Relaxed structures: ThRu3B2

In ThRu3B2, a fraction x of the Th atoms was replaced by La. Every composition used one cell of 12 atoms with 2 of these sites, and the atoms and the lattice relaxed.

ThRu3B2 (P6/mmm), relaxed in r2SCAN+SOC:
{"group": "P6/mmm", "cell": {"a": 5.515, "c": 3.074}, "sites": [["B", "2c", "1/3", "2/3", 0], ["Ru", "3g", 0, 0.5, 0.5], ["Th", "1a", 0, 0, 0]]}

LaThRu6B4 (P6/mmm), relaxed in PBEsol:
{"group": "P6/mmm", "cell": {"a": 5.509, "c": 6.055}, "sites": [["B", "2c", "1/3", "2/3", 0], ["B", "2d", "1/3", "2/3", 0.5], ["La", "1a", 0, 0, 0], ["Ru", "6i", 0, 0.5, 0.2507], ["Th", "1b", 0, 0, 0.5]]}

LaThRu6B4 (P6/mmm), relaxed in r2SCAN+SOC:
{"group": "P6/mmm", "cell": {"a": 5.538, "c": 6.112}, "sites": [["B", "2c", "1/3", "2/3", 0], ["B", "2d", "1/3", "2/3", 0.5], ["La", "1a", 0, 0, 0], ["Ru", "6i", 0, 0.5, 0.2509], ["Th", "1b", 0, 0, 0.5]]}
